Crystal record: MgCd7S8 (P3m1)

The starting structure is that of MgZn7O8 (P3m1), with Zn replaced by Cd and O replaced by S.

Method
The geometry is from r2SCAN (our DFT code, 500 eV cutoff) under symmetry constraints. Single-point runs followed with G0W0@r2SCAN (VASP).

Computing times, on virtual CPUs of a shared AMD EPYC server
Method | k-points | One run
r2SCAN (our DFT code) | 4×4×4 | 2.2 min on 1 CPU
rSCAN (VASP) | 4×4×4 | not given
mBEEF (VASP) | 4×4×4 | not given
DSH (our DFT code) | 2×2×2 | 85 s on 2 CPUs
HSE06 (our DFT code) | 3×3×3 | 2.6 min on 2 CPUs
G0W0@r2SCAN (VASP) | 2×2×2 | not given
evGW0@PBEsol (VASP) | 1×1×2 | not given
One run is the wall time to compute the 16-atom cell from scratch, at fixed geometry with those k-points, plus any analysis of its bands, orbitals and charges, which differs between methods. One run of DSH (our DFT code) leaves out the run for its permittivity. Semilocal runs correct the energies, forces and stresses of HSE06 (our DFT code) for a coarse k-mesh, and a single run's time leaves them out.

The G0W0@r2SCAN gap is rough, as its basis and k-mesh aren't fully converged. The formation energy's elemental references include the S8 molecule. For the thermal conductivity, force constants were fitted to randomly displaced supercells, with k-meshes of their own, for the phonons' Boltzmann equation with three-phonon, four-phonon and isotope scattering. The crystal is perfect, ordered and at its 0 K volume, and conduction and scattering by electrons are left out. With r2SCAN or PBEsol, half of about 90 measured crystals came within a fifth and nine in ten within a factor of 2, not counting the softest and most anharmonic, for which no value is given. A random alloy can conduct several times less than an ordered one, and tens of times less if its masses differ widely. A learned potential lacks long-range dipole forces, and is typically 10 to 25% from DFT.

Properties
Property | r2SCAN | G0W0@r2SCAN
Band gap (eV) | 1.88 | 2.54
Formation energy (eV/atom) | −0.933 | n/a
Volume per atom (Å³) | 25.04 | n/a
Mean lattice thermal conductivity at 300 K (W/(m K)) | 8.28 | n/a

In r2SCAN the gap is direct; the valence edge is mainly S p; the conduction edge is mainly Cd s and S s. The self-consistent evGW0@PBEsol in the program VASP gives a band gap of 2.12 eV.

Stability
At 0 K, r2SCAN finds no imaginary vibration at the zone centre.

Structure
Trigonal, P3m1 (No. 156), with a = 8.290 Å, c = 6.731 Å
Mg 1b (1/3, 2/3, 0.501)
S 1b (1/3, 2/3, 0.866), 1a (0, 0, 0.378), 3d (0.3346, 0.1673, 0.879), 3d (0.0091, 0.5046, 0.381)
Cd 3d (0.3350, 0.1675, 0.500), 3d (0.0030, 0.5015, 0.002), 1a (0, 0, 0.000)